Relaxed structures from a DFT study of interstitial Ar in C (Fd-3m)

They can include metastable forms and reference structures, such as a clean host or a free molecule. Learned potentials proposed many of the starting structures, and made any amorphous part.

A periodic cell (ArC280, charge +2), relaxed in r2SCAN:
281
Lattice="0 -7.1195 10.6792 -7.1195 -10.6792 0 10.6792 0 -7.1195" pbc="T T T"
C 4.003 -10.23 -6.667
C 9.352 -1.334 -6.679
C 3.106 -9.339 -5.769
C 4.884 -7.551 -5.76
C 6.67 -5.776 -5.773
C 8.457 -4.006 -5.787
C 8.465 -0.446 -5.789
C 2.227 -10.236 -4.888
C 3.998 -8.451 -4.881
C 5.781 -6.667 -4.881
C 7.567 -4.894 -4.892
C 5.794 -3.112 -4.887
C 9.35 -3.117 -4.9
C 7.581 -1.342 -4.9
C 3.117 -11.126 -4.002
C 1.336 -9.345 -4
C 4.892 -9.343 -3.998
C 3.109 -7.559 -3.993
C 6.671 -7.562 -3.999
C 4.891 -5.779 -3.993
C 6.679 -4.007 -4.003
C 4.911 -2.238 -4.005
C 8.463 -2.231 -4.008
C 6.697 -0.46 -4.012
C 2.228 -12.016 -3.116
C 0.453 -10.24 -3.116
C 4.003 -10.234 -3.112
C 2.223 -8.453 -3.11
C 5.782 -8.454 -3.11
C 0.441 -6.674 -3.109
C 4.003 -6.672 -3.107
C 7.563 -6.674 -3.114
C 2.221 -4.893 -3.108
C 5.787 -4.894 -3.11
C 4.01 -3.119 -3.112
C 7.572 -3.122 -3.118
C 5.813 -1.358 -3.119
C 3.115 -12.904 -2.226
C -2.182 -11.166 -2.232
C 1.337 -11.125 -2.225
C 4.892 -11.124 -2.222
C -0.437 -9.35 -2.226
C 3.113 -9.341 -2.224
C 1.333 -7.563 -2.223
C 4.893 -7.563 -2.222
C -0.448 -5.785 -2.223
C 3.113 -5.783 -2.221
C 6.675 -5.785 -2.223
C 1.333 -4.005 -2.223
C 4.896 -4.007 -2.222
C 8.451 -4.009 -2.232
C 3.121 -2.233 -2.226
C 6.685 -2.237 -2.228
C 2.201 -13.778 -1.345
C 0.437 -12.01 -1.338
C 3.993 -12.005 -1.334
C -1.33 -10.24 -1.339
C 2.219 -10.226 -1.337
C 5.781 -10.234 -1.332
C -3.103 -8.457 -1.343
C 0.443 -8.452 -1.336
C 4.003 -8.453 -1.335
C 7.563 -8.455 -1.335
C -1.334 -6.676 -1.334
C 2.224 -6.674 -1.335
C 5.785 -6.675 -1.335
C 0.443 -4.896 -1.335
C 4.005 -4.895 -1.334
C 7.564 -4.894 -1.336
C 2.226 -3.117 -1.336
C 5.786 -3.117 -1.336
C 4.011 -1.342 -1.339
C 3.045 -14.655 -0.45
C 1.311 -12.885 -0.442
C 4.873 -12.872 -0.412
C -4.005 -11.122 -0.448
C -0.452 -11.119 -0.445
C 3.097 -11.106 -0.442
C -2.225 -9.345 -0.444
C 1.327 -9.338 -0.448
C 4.893 -9.342 -0.446
C -4.017 -7.56 -0.427
C -0.448 -7.564 -0.447
C 3.113 -7.563 -0.448
C 6.676 -7.564 -0.448
C -2.228 -5.786 -0.446
C 1.334 -5.785 -0.447
C 4.895 -5.785 -0.448
C 8.454 -5.784 -0.448
C -0.445 -4.006 -0.448
C 3.115 -4.006 -0.447
C 6.672 -4.004 -0.445
C 1.337 -2.225 -0.448
C 4.893 -2.227 -0.445
C 0.431 -13.784 0.446
C -1.344 -12.009 0.443
C -3.121 -10.23 0.444
C 0.422 -10.215 0.443
C 3.997 -10.225 0.444
C 2.221 -8.452 0.439
C 5.788 -8.454 0.441
C -1.343 -8.448 0.443
C 0.443 -6.674 0.44
C 4.007 -6.676 0.439
C 7.569 -6.674 0.441
C -1.335 -4.895 0.442
C 2.225 -4.896 0.44
C 5.785 -4.895 0.441
C 9.327 -4.879 0.45
C 0.447 -3.115 0.441
C 4.003 -3.116 0.442
C 2.224 -1.333 0.442
C 3.821 -13.576 0.511
C 2.159 -11.952 0.452
C 5.775 -12 0.458
C -4.9 -8.444 0.465
C -3.117 -6.67 0.452
C 1.317 -14.667 1.345
C -4.006 -12.904 1.331
C -0.459 -12.896 1.335
C -5.784 -11.122 1.337
C -2.234 -11.12 1.334
C 1.292 -11.091 1.335
C 4.883 -11.104 1.348
C -4.009 -9.341 1.342
C -0.462 -9.335 1.33
C 3.109 -9.34 1.329
C 6.678 -9.341 1.333
C -2.232 -7.562 1.336
C 1.331 -7.565 1.325
C 4.899 -7.567 1.325
C 8.462 -7.559 1.329
C -0.447 -5.786 1.329
C 3.117 -5.787 1.324
C 6.679 -5.784 1.327
C 10.233 -5.75 1.348
C 1.336 -4.006 1.329
C 4.895 -4.005 1.328
C -0.439 -2.225 1.331
C 2.994 -12.782 1.386
C 4.609 -14.331 1.776
C -1.34 -13.793 2.22
C -6.673 -12.015 2.224
C -3.121 -12.013 2.222
C 0.417 -11.998 2.231
C -4.899 -10.233 2.229
C -1.348 -10.228 2.224
C 2.207 -10.224 2.219
C 5.786 -10.226 2.228
C -3.121 -8.451 2.229
C 0.437 -8.456 2.214
C 4.009 -8.458 2.211
C 7.573 -8.453 2.22
C -1.338 -6.675 2.219
C 2.229 -6.682 2.208
C 5.795 -6.679 2.21
C 9.351 -6.666 2.225
C 0.447 -4.898 2.215
C 4.011 -4.9 2.211
C 7.564 -4.891 2.221
C 2.226 -3.117 2.218
C 2.164 -13.758 2.264
C 3.972 -11.954 2.261
C 3.894 -15.512 2.398
C 1.332 -16.456 3.12
C -0.439 -14.681 3.103
C -5.783 -12.907 3.112
C -2.23 -12.902 3.109
C 1.297 -12.881 3.138
C -4.009 -11.125 3.117
C -0.465 -11.119 3.117
C 3.095 -11.093 3.134
C 6.673 -11.115 3.121
C 1.325 -9.354 3.097
C -2.234 -9.343 3.116
C 4.897 -9.341 3.112
C 8.461 -9.342 3.111
C -0.451 -7.571 3.1
C 3.122 -7.579 3.089
C 6.684 -7.566 3.106
C -2.227 -5.787 3.11
C 1.339 -5.795 3.095
C 4.912 -5.792 3.089
C -0.441 -4.009 3.107
C 3.122 -4.01 3.099
C 3.019 -14.647 3.224
C 4.869 -12.82 3.203
C -1.306 -15.581 3.973
C -3.107 -13.802 3.992
C 0.426 -13.786 4.018
C -4.898 -12.02 4.007
C -1.348 -12.013 4.008
C 2.208 -11.998 4.021
C 5.78 -11.972 4.048
C -3.122 -10.235 4.007
C 0.434 -10.236 4
C 4.003 -10.224 4.012
C 7.572 -10.232 4.003
C -1.34 -8.456 4.001
C 2.228 -8.487 3.965
C 5.798 -8.46 3.995
C 0.449 -6.695 3.975
C 4.031 -6.696 3.964
C 7.574 -6.679 3.998
C -1.337 -4.898 3.992
C 2.241 -4.912 3.978
C 0.447 -3.118 3.998
C 2.177 -15.563 4.057
C 3.973 -13.759 4.068
C -2.176 -14.694 4.843
C 1.343 -7.626 4.828
C 3.156 -5.82 4.83
C -0.428 -16.47 4.882
C 1.306 -14.676 4.926
C -4.004 -12.913 4.895
C -0.454 -12.899 4.901
C 3.095 -12.881 4.931
C -2.235 -11.127 4.897
C 1.323 -11.118 4.901
C 4.893 -11.103 4.919
C -0.454 -9.352 4.889
C 3.118 -9.354 4.886
C -4.008 -9.345 4.897
C 6.685 -9.346 4.893
C -2.228 -7.567 4.892
C 4.914 -7.58 4.878
C -0.452 -5.804 4.864
C 1.345 -4.022 4.87
C -3.008 -15.61 5.687
C 2.278 -6.796 5.661
C 0.445 -4.926 5.708
C 0.437 -15.575 5.797
C -4.881 -13.83 5.78
C -1.33 -13.798 5.779
C 2.211 -13.786 5.806
C -3.122 -12.02 5.79
C 0.438 -12.011 5.79
C 4 -12.001 5.806
C -1.342 -10.238 5.785
C 2.224 -10.238 5.785
C 0.447 -8.473 5.766
C 4.03 -8.485 5.767
C -1.334 -6.678 5.779
C 5.82 -6.698 5.765
C 1.4 -6.003 6.486
C -2.165 -16.498 6.643
C -3.834 -14.744 6.563
C 3.153 -7.624 6.642
C -0.446 -14.686 6.679
C -2.224 -12.907 6.674
C 1.326 -12.899 6.686
C -4.009 -11.123 6.678
C -0.451 -11.124 6.676
C 3.112 -11.121 6.685
C 1.335 -9.353 6.668
C -2.227 -9.346 6.673
C -0.443 -7.576 6.66
C -4.451 -15.924 7.278
C -3.027 -17.438 7.539
C 0.478 -6.709 7.541
C -1.32 -15.586 7.56
Ar -5.719 -15.135 7.633
C -3.096 -13.82 7.56
C -1.337 -12.016 7.566
C -3.116 -10.235 7.566
C 0.444 -10.237 7.563
C -1.332 -8.457 7.561
C 2.239 -8.474 7.553
C -3.888 -16.567 8.445
C 1.348 -7.579 8.444
C -2.212 -14.693 8.454
C -4.025 -12.903 8.457
C -2.227 -11.125 8.454
C -0.443 -9.345 8.451
C -4.894 -17.353 9.325
C -3.117 -12.014 9.345
C -1.333 -10.235 9.342
C 0.45 -8.456 9.341
C -4.904 -13.69 9.462
C -0.437 -7.559 10.231
C -5.791 -16.436 10.258

A periodic cell (ArC280, charge +2), relaxed in r2SCAN:
281
Lattice="0 -7.1195 10.6792 -7.1195 -10.6792 0 10.6792 0 -7.1195" pbc="T T T"
C 3.96 -10.24 -6.715
C 9.321 -1.34 -6.692
C 3.098 -9.352 -5.795
C 4.896 -7.573 -5.778
C 6.672 -5.791 -5.78
C 8.442 -4.011 -5.79
C 8.44 -0.449 -5.794
C 2.207 -10.238 -4.903
C 3.988 -8.45 -4.893
C 5.782 -6.678 -4.887
C 7.559 -4.901 -4.894
C 5.783 -3.119 -4.896
C 9.324 -3.125 -4.901
C 7.555 -1.339 -4.899
C 3.087 -11.131 -4.012
C 1.321 -9.347 -4.009
C 4.846 -9.333 -3.983
C 3.091 -7.562 -4.011
C 6.674 -7.552 -3.965
C 4.883 -5.782 -4.005
C 6.669 -4.01 -4.005
C 4.897 -2.226 -4.005
C 8.441 -2.231 -4.009
C 6.669 -0.447 -4.008
C 2.208 -12.021 -3.116
C 0.436 -10.238 -3.118
C 3.967 -10.228 -3.108
C 2.204 -8.454 -3.118
C 0.444 -6.679 -3.117
C 7.58 -6.683 -3.103
C 3.945 -6.641 -3.126
C 2.221 -4.889 -3.113
C 5.779 -4.899 -3.115
C 4.01 -3.115 -3.115
C 7.557 -3.122 -3.115
C 5.784 -1.337 -3.116
C 5.728 -8.298 -3.008
C 3.096 -12.911 -2.226
C -2.223 -11.124 -2.225
C 1.322 -11.128 -2.226
C 4.842 -11.102 -2.21
C -0.449 -9.346 -2.226
C 3.081 -9.338 -2.219
C 1.321 -7.565 -2.225
C 4.781 -7.47 -2.218
C -0.444 -5.792 -2.219
C 3.083 -5.764 -2.226
C 6.659 -5.79 -2.211
C 1.35 -4.003 -2.211
C 4.889 -4.004 -2.223
C 8.445 -4.014 -2.226
C 3.123 -2.225 -2.222
C 6.67 -2.229 -2.226
C 6.507 -8.76 -1.641
C 2.214 -13.803 -1.334
C 0.439 -12.022 -1.336
C 3.985 -12.012 -1.324
C -1.335 -10.238 -1.336
C 2.207 -10.238 -1.334
C -3.115 -8.455 -1.335
C 0.437 -8.457 -1.335
C 3.943 -8.435 -1.318
C -1.337 -6.678 -1.332
C 2.201 -6.666 -1.335
C 5.674 -6.616 -1.326
C 0.442 -4.894 -1.333
C 3.978 -4.878 -1.335
C 7.554 -4.907 -1.337
C 2.227 -3.114 -1.333
C 5.783 -3.119 -1.336
C 4.009 -1.337 -1.336
C 5.726 -10.127 -1.174
C 3.109 -14.693 -0.451
C -4.007 -11.129 -0.453
C 6.426 -7.625 -0.507
C 8.44 -5.82 -0.473
C 1.322 -2.232 -0.461
C 1.326 -12.914 -0.445
C 4.893 -12.898 -0.448
C -0.444 -11.127 -0.447
C 3.087 -11.132 -0.435
C -2.223 -9.346 -0.446
C 1.329 -9.346 -0.448
C -4.004 -7.57 -0.442
C -0.449 -7.567 -0.444
C 3.08 -7.551 -0.437
C -2.227 -5.789 -0.444
C 1.322 -5.783 -0.446
C 4.846 -5.746 -0.433
C -0.453 -4.006 -0.45
C 3.101 -4.001 -0.448
C 6.668 -4.012 -0.445
C 4.894 -2.227 -0.446
C 4.779 -9.337 -0.349
C 0.441 -13.806 0.441
C 4.002 -13.799 0.442
C -1.33 -12.019 0.444
C 2.216 -12.028 0.445
C 5.781 -12.009 0.447
C -3.112 -10.241 0.441
C 0.457 -10.24 0.435
C -4.897 -8.461 0.45
C -1.331 -8.462 0.447
C 2.213 -8.451 0.446
C 0.441 -6.674 0.443
C 7.535 -6.749 0.368
C -1.341 -4.895 0.441
C 2.211 -4.895 0.442
C 5.77 -4.894 0.442
C 9.335 -4.915 0.434
C 0.431 -3.118 0.437
C 4.003 -3.129 0.431
C 2.203 -1.347 0.413
C 3.944 -10.247 0.483
C 5.673 -8.446 0.504
C -3.117 -6.682 0.452
C 3.974 -6.66 0.456
C 1.331 -14.701 1.324
C -0.44 -12.91 1.334
C 3.114 -12.914 1.332
C -5.867 -11.146 1.262
C -2.216 -11.117 1.331
C 1.341 -11.132 1.333
C 4.881 -11.128 1.342
C -4.006 -9.373 1.338
C -0.409 -9.345 1.315
C 6.657 -9.332 1.33
C -2.219 -7.571 1.345
C 1.348 -7.558 1.325
C 8.433 -7.591 1.293
C -0.448 -5.781 1.327
C 3.103 -5.775 1.339
C 6.653 -5.818 1.301
C 10.229 -5.793 1.323
C 1.318 -4.014 1.323
C 4.892 -4.003 1.337
C 3.092 -2.26 1.297
C -0.478 -2.237 1.318
C 3.087 -9.346 1.357
C 4.846 -7.551 1.372
C -5.001 -10.277 2.109
C 4.002 -15.579 2.217
C -1.331 -13.797 2.221
C 2.229 -13.81 2.217
C -3.101 -12.054 2.184
C -6.726 -12.033 2.203
C 0.466 -12.027 2.218
C 4.005 -12.025 2.227
C -1.266 -10.237 2.208
C 2.225 -10.24 2.232
C 5.777 -10.237 2.223
C 3.98 -8.452 2.245
C 7.55 -8.458 2.21
C 0.491 -8.445 2.205
C -1.318 -6.667 2.222
C 2.229 -6.665 2.227
C 5.768 -6.676 2.225
C 9.321 -6.685 2.192
C 0.438 -4.896 2.222
C 4.002 -4.89 2.224
C 7.558 -4.917 2.201
C 2.203 -3.141 2.211
C -3.099 -8.473 2.27
C -4.24 -11.395 2.839
C 1.324 -16.477 3.096
C -0.445 -14.697 3.103
C 3.116 -14.695 3.11
C -5.866 -12.971 3.092
C -2.215 -12.906 3.122
C 1.349 -12.919 3.108
C 4.896 -12.912 3.116
C -0.393 -11.135 3.108
C 3.122 -11.132 3.115
C 6.67 -11.128 3.112
C -1.995 -9.259 3.091
C 1.363 -9.343 3.114
C 4.889 -9.344 3.117
C 8.44 -9.349 3.102
C 3.113 -7.558 3.126
C 6.666 -7.565 3.107
C -0.337 -7.508 3.077
C -2.223 -5.788 3.118
C 1.356 -5.762 3.113
C 4.893 -5.779 3.115
C -0.469 -4.021 3.111
C 3.116 -4.001 3.111
C -1.136 -8.352 3.943
C -1.335 -15.574 4
C 2.219 -15.584 3.992
C -3.109 -13.79 3.999
C 0.462 -13.815 3.993
C 4.009 -13.805 4.004
C -5.003 -12.128 3.962
C -1.264 -12.032 4.003
C 2.243 -12.029 4.001
C 5.784 -12.02 4.004
Ar -3.912 -10.261 3.994
C 0.503 -10.241 4.004
C 4.01 -10.239 4.005
C 7.555 -10.238 3.999
C 5.781 -8.456 4.001
C 2.242 -8.449 4.011
C 4.008 -6.669 4.007
C 7.555 -6.678 3.995
C 0.497 -6.641 3.999
C -1.341 -4.904 4.004
C 2.236 -4.881 4.004
C 0.404 -3.146 4.002
C -2.385 -9.884 4.353
C -2.109 -7.574 4.826
C -0.449 -16.465 4.889
C -2.22 -14.679 4.892
C 1.337 -14.697 4.884
C -4.005 -12.896 4.867
C -0.406 -12.93 4.891
C 3.123 -12.916 4.892
C 1.372 -11.139 4.897
C 4.896 -11.128 4.893
C -0.315 -9.334 4.909
C 3.129 -9.344 4.897
C 6.668 -9.348 4.891
C 4.897 -7.562 4.894
C 1.371 -7.548 4.899
C -0.427 -5.781 4.888
C 3.126 -5.774 4.896
C 1.333 -4.002 4.891
C -1.99 -11.147 4.98
C -2.732 -8.832 5.407
C -3.109 -15.566 5.783
C 0.44 -15.578 5.778
C -4.894 -13.783 5.782
C -1.327 -13.793 5.778
C 2.225 -13.807 5.775
C -3.097 -11.967 5.769
C 0.495 -12.042 5.791
C 4.007 -12.017 5.781
C 2.249 -10.237 5.788
C 4.013 -8.453 5.785
C 0.507 -8.441 5.799
C -1.307 -6.687 5.775
C 2.246 -6.663 5.788
C 5.783 -6.674 5.782
C 0.451 -4.894 5.784
C -1.135 -10.299 5.888
C -2.222 -16.46 6.673
C -4 -14.675 6.67
C -0.446 -14.685 6.672
C -2.217 -12.893 6.669
C 1.353 -12.921 6.674
C -0.335 -11.165 6.729
C -4.006 -11.085 6.692
C 3.123 -11.126 6.676
C -2.11 -9.415 6.665
C 1.373 -9.344 6.688
C -0.419 -7.567 6.671
C 3.128 -7.559 6.677
C 1.344 -5.781 6.673
C -1.312 -8.463 7.548
C -3.108 -17.351 7.565
C -4.891 -15.569 7.562
C -1.335 -15.573 7.563
C -3.113 -13.786 7.56
C -1.315 -12.019 7.574
C -3.098 -10.224 7.56
C 0.493 -10.24 7.594
C 2.245 -8.451 7.57
C 0.455 -6.674 7.561
C -4.002 -16.462 8.452
C -5.784 -14.686 8.45
C -2.224 -14.682 8.452
C -4.005 -12.902 8.453
C -2.218 -11.123 8.456
C -0.433 -9.35 8.452
C 1.34 -7.565 8.451
C -4.894 -17.354 9.34
C -4.895 -13.798 9.344
C -3.116 -12.016 9.343
C -1.335 -10.234 9.341
C 0.44 -8.455 9.334
C -5.792 -16.47 10.226
C -0.476 -7.571 10.203

A periodic cell (ArC280), relaxed in r2SCAN:
281
Lattice="0 -7.1195 10.6792 -7.1195 -10.6792 0 10.6792 0 -7.1195" pbc="T T T"
C 3.942 -10.221 -6.663
C 9.328 -1.34 -6.682
C 3.083 -9.336 -5.778
C 4.886 -7.566 -5.786
C 6.673 -5.787 -5.784
C 8.45 -4.013 -5.787
C 8.452 -0.448 -5.795
C 2.208 -10.232 -4.889
C 3.994 -8.454 -4.896
C 5.782 -6.676 -4.896
C 7.566 -4.9 -4.897
C 5.793 -3.133 -4.916
C 9.339 -3.122 -4.896
C 7.582 -1.341 -4.917
C 3.086 -11.125 -3.983
C 1.329 -9.341 -4.003
C 4.886 -9.341 -4.001
C 3.11 -7.564 -4.006
C 6.675 -7.538 -3.979
C 4.895 -5.795 -4.015
C 6.682 -4.016 -4.014
C 4.913 -2.251 -4.044
C 8.461 -2.232 -4.011
C 6.713 -0.455 -4.043
C 4.01 -3.17 -3.168
C 5.861 -1.363 -3.192
C 2.216 -12.016 -3.105
C 0.454 -10.237 -3.119
C 3.996 -10.232 -3.109
C 2.224 -8.452 -3.115
C 5.781 -8.449 -3.109
C 0.442 -6.677 -3.115
C 4.003 -6.677 -3.119
C 7.566 -6.664 -3.103
C 2.224 -4.903 -3.121
C 5.793 -4.915 -3.129
C 7.587 -3.13 -3.126
C -2.125 -11.205 -2.344
C 3.122 -2.279 -2.281
C 3.116 -12.904 -2.222
C 1.338 -11.126 -2.221
C 4.89 -11.121 -2.222
C -0.432 -9.342 -2.224
C 3.113 -9.34 -2.222
C 1.339 -7.561 -2.225
C 4.892 -7.563 -2.223
C -0.448 -5.787 -2.227
C 3.116 -5.788 -2.229
C 6.682 -5.787 -2.223
C 1.329 -4.008 -2.23
C 4.913 -4.042 -2.249
C 8.47 -4.013 -2.226
C 6.718 -2.25 -2.248
C 4.244 -1.619 -1.62
C 5.861 -3.191 -1.361
C 2.232 -13.796 -1.334
C 0.464 -12.021 -1.337
C 4.004 -12.013 -1.333
C -1.288 -10.237 -1.328
C 2.229 -10.232 -1.332
C 5.78 -10.233 -1.333
C -3.111 -8.458 -1.294
C 4.004 -8.451 -1.333
C 7.559 -8.452 -1.335
C 0.461 -8.445 -1.33
C -1.33 -6.672 -1.329
C 2.229 -6.671 -1.335
C 5.785 -6.675 -1.335
C 0.44 -4.899 -1.337
C 4.01 -4.903 -1.345
C 7.585 -4.912 -1.336
C 2.216 -3.122 -1.334
C 3.116 -4.004 -0.456
C 6.716 -4.039 -0.452
C 4.996 -2.34 -0.526
C 3.115 -14.685 -0.445
C 1.346 -12.906 -0.443
C 4.892 -12.905 -0.444
C -4.674 -11.121 -0.442
Ar -3.205 -11.122 -0.446
C -0.411 -11.122 -0.441
C 3.117 -11.122 -0.442
C 1.348 -9.336 -0.44
C 4.893 -9.342 -0.443
C -2.125 -9.224 -0.362
C -4.013 -7.565 -0.435
C 3.119 -7.559 -0.443
C 6.67 -7.564 -0.445
C -0.403 -7.525 -0.435
C -2.233 -5.792 -0.443
C 1.346 -5.773 -0.445
C 4.897 -5.785 -0.447
C 8.458 -5.792 -0.45
C -0.475 -4.029 -0.447
C 1.24 -2.283 -0.439
C 0.455 -13.797 0.444
C 4.003 -13.794 0.445
C -1.288 -12.007 0.444
C 2.231 -12.012 0.448
C 5.781 -12.017 0.445
C 4.007 -10.233 0.447
C -4.909 -8.452 0.441
C 5.782 -8.454 0.445
C 2.235 -8.447 0.45
C 0.471 -6.65 0.449
C 4.008 -6.671 0.445
C 7.56 -6.675 0.441
C -1.347 -4.908 0.443
C 2.232 -4.887 0.44
C 5.792 -4.896 0.439
C 9.334 -4.893 0.441
C 0.391 -3.155 0.44
C 4.013 -3.108 0.404
C 0.469 -10.223 0.456
C -1.257 -8.376 0.474
C -3.116 -6.672 0.452
C 2.004 -1.388 0.498
C -2.875 -9.949 0.731
C 1.331 -14.679 1.335
C -4.021 -12.864 1.299
C -0.431 -12.899 1.338
C 3.113 -12.902 1.337
C 1.347 -11.118 1.342
C 4.893 -11.126 1.335
C 3.121 -9.341 1.338
C 6.669 -9.347 1.333
C 4.895 -7.562 1.336
C 8.441 -7.567 1.329
C 1.353 -7.549 1.342
C -0.437 -5.775 1.339
C 3.12 -5.776 1.333
C 6.672 -5.783 1.334
C 10.204 -5.778 1.325
C 1.33 -4.004 1.328
C 4.896 -3.993 1.324
C -0.472 -2.234 1.338
C -5.882 -11.133 1.392
C -4 -9.291 1.389
C -0.398 -9.316 1.363
C -2.208 -7.528 1.361
C -2.125 -11.04 1.456
C 3.945 -15.537 2.225
C -1.336 -13.783 2.219
C 2.21 -13.781 2.227
C -3.11 -11.971 2.226
C 0.456 -12.004 2.236
C 4.004 -12.016 2.225
C -4.907 -10.237 2.233
C 2.235 -10.231 2.231
C 5.783 -10.238 2.222
C 4.009 -8.453 2.226
C 7.557 -8.458 2.221
C 0.474 -8.438 2.242
C -1.323 -6.656 2.241
C 2.238 -6.665 2.229
C 5.784 -6.672 2.224
C 9.322 -6.673 2.219
C 0.452 -4.889 2.227
C 4.007 -4.884 2.218
C 7.557 -4.89 2.223
C 2.222 -3.099 2.213
C -6.73 -12.013 2.264
C -1.259 -10.204 2.304
C -3.113 -8.402 2.28
C 1.32 -16.46 3.113
C -0.451 -14.677 3.113
C 3.082 -14.664 3.112
C -5.794 -12.896 3.119
C -2.225 -12.891 3.109
C 1.331 -12.896 3.117
C 4.89 -12.909 3.113
C -4.01 -11.112 3.122
C 3.118 -11.125 3.116
C 6.671 -11.131 3.11
C 8.443 -9.352 3.108
C 1.353 -9.338 3.127
C 4.897 -9.347 3.113
C -0.433 -7.554 3.126
C 3.123 -7.56 3.118
C 6.67 -7.565 3.111
C -2.219 -5.776 3.123
C 1.342 -5.78 3.117
C 4.895 -5.778 3.112
C -0.44 -4.004 3.115
C 3.115 -3.992 3.107
C -0.406 -11.111 3.155
C -2.208 -9.319 3.154
C -1.337 -15.57 4.004
C 2.202 -15.564 4.006
C -3.116 -13.786 4.002
C 0.438 -13.788 4.005
C 3.994 -13.796 4
C -4.898 -12.01 4.009
C -1.33 -12.006 4.012
C 2.226 -12.014 4.006
C 5.783 -12.022 3.998
C -3.114 -10.224 4.017
C 0.469 -10.231 4.028
C 4.009 -10.239 4.001
C 7.562 -10.243 3.997
C 2.236 -8.452 4.01
C 5.786 -8.458 4
C -1.325 -8.44 4.025
C 0.454 -6.67 4.01
C 4.009 -6.671 4.004
C 7.558 -6.675 4.001
C -1.325 -4.894 4.007
C 2.228 -4.888 4.002
C 0.446 -3.114 4.006
C -0.449 -16.462 4.892
C -2.227 -14.682 4.895
C 1.322 -14.68 4.896
C -4.008 -12.904 4.897
C -0.449 -12.903 4.898
C 3.113 -12.911 4.888
C -2.226 -11.122 4.9
C 1.345 -11.123 4.904
C 4.897 -11.137 4.882
C 6.68 -9.353 4.882
C -4.01 -9.34 4.899
C -0.437 -9.341 4.905
C 3.121 -9.349 4.893
C -2.227 -7.556 4.899
C 1.339 -7.565 4.897
C 4.898 -7.566 4.89
C -0.441 -5.785 4.895
C 3.116 -5.783 4.894
C 1.336 -4.003 4.896
C -3.116 -15.579 5.789
C 0.437 -15.572 5.786
C -4.896 -13.798 5.789
C -1.339 -13.795 5.787
C 2.22 -13.795 5.782
C -3.118 -12.016 5.787
C 0.444 -12.015 5.787
C 4.005 -12.033 5.767
C -1.336 -10.234 5.787
C 2.232 -10.242 5.784
C 0.445 -8.455 5.785
C 4.012 -8.464 5.774
C -1.342 -6.678 5.777
C 2.226 -6.677 5.783
C 5.79 -6.68 5.779
C 0.447 -4.894 5.785
C 3.121 -11.154 6.648
C -2.225 -16.474 6.681
C -4.007 -14.694 6.684
C -0.452 -14.686 6.678
C -2.229 -12.909 6.677
C 1.331 -12.907 6.674
C -4.011 -11.126 6.674
C -0.449 -11.127 6.674
C -2.236 -9.347 6.671
C 1.334 -9.349 6.673
C -0.471 -7.566 6.652
C 3.114 -7.575 6.668
C 1.326 -5.792 6.671
C 0.389 -6.679 7.524
C -3.109 -17.394 7.565
C -4.9 -15.588 7.576
C -1.337 -15.581 7.572
C -3.118 -13.802 7.572
C -1.339 -12.018 7.564
C -3.123 -10.238 7.561
C 0.438 -10.238 7.562
C -1.354 -8.459 7.553
C 2.217 -8.453 7.556
C -2.237 -11.132 8.45
C -0.476 -9.356 8.443
C 1.241 -7.556 8.394
C -4.023 -16.502 8.491
C -5.797 -14.684 8.46
C -2.227 -14.694 8.466
C -4.01 -12.911 8.455
C -5.116 -17.302 9.289
C -4.901 -13.798 9.346
C -3.121 -12.022 9.342
C -1.355 -10.248 9.337
C 0.386 -8.47 9.325
C -5.883 -16.408 10.223
C -0.48 -7.567 10.228
